Relaxed structures: NiTe

Films of NiTe with (10-10) faces were cut to different thicknesses. Each has the bulk's composition, and bare surfaces. The in-plane lattice was held at the bulk's, and all atoms relaxed.

The (10-10) surface of NiTe (P63/mmc), 3.4 Å film, relaxed in PBEsol (GPAW):
4
Lattice="3.9633 0 0 0 5.1747 0 0 0 15.2922" pbc="T T F"
Te 0 1.294 6.695
Ni 1.982 0 7.646
Ni 1.982 2.587 7.646
Te 0 3.881 8.597

The (10-10) surface of NiTe (P63/mmc), 6.9 Å film, relaxed in PBEsol (GPAW):
8
Lattice="3.9633 0 0 0 5.1747 0 0 0 18.7306" pbc="T T F"
Te 0 1.294 6.612
Ni 1.982 0.045 7.802
Ni 1.982 2.542 7.802
Te 0 3.881 8.662
Te 1.982 1.294 10.068
Ni 0 2.633 10.929
Ni 0 5.129 10.929
Te 1.982 3.881 12.118

The (10-10) surface of NiTe (P63/mmc), 10.3 Å film, relaxed in PBEsol (GPAW):
12
Lattice="3.9633 0 0 0 5.1747 0 0 0 22.1689" pbc="T T F"
Te 0 1.294 6.588
Ni 1.982 0.035 7.769
Ni 1.982 2.552 7.769
Te 0 3.881 8.704
Te 1.982 1.294 10.011
Ni 0 0 11.084
Ni 0 2.587 11.084
Te 1.982 3.881 12.158
Te 0 1.294 13.464
Ni 1.982 2.623 14.4
Ni 1.982 5.139 14.4
Te 0 3.881 15.581

The (10-10) surface of NiTe (P63/mmc), 13.8 Å film, relaxed in PBEsol (GPAW):
16
Lattice="3.9633 0 0 0 5.1747 0 0 0 25.6072" pbc="T T F"
Te 0 1.294 6.592
Ni 1.982 0.031 7.769
Ni 1.982 2.556 7.769
Te 0 3.881 8.718
Te 1.982 1.294 10.006
Ni 0 2.591 11.059
Ni 0 5.171 11.059
Te 1.982 3.881 12.199
Te 0 1.294 13.408
Ni 1.982 0.004 14.548
Ni 1.982 2.584 14.548
Te 0 3.881 15.602
Te 1.982 1.294 16.889
Ni 0 2.619 17.838
Ni 0 5.144 17.838
Te 1.982 3.881 19.015
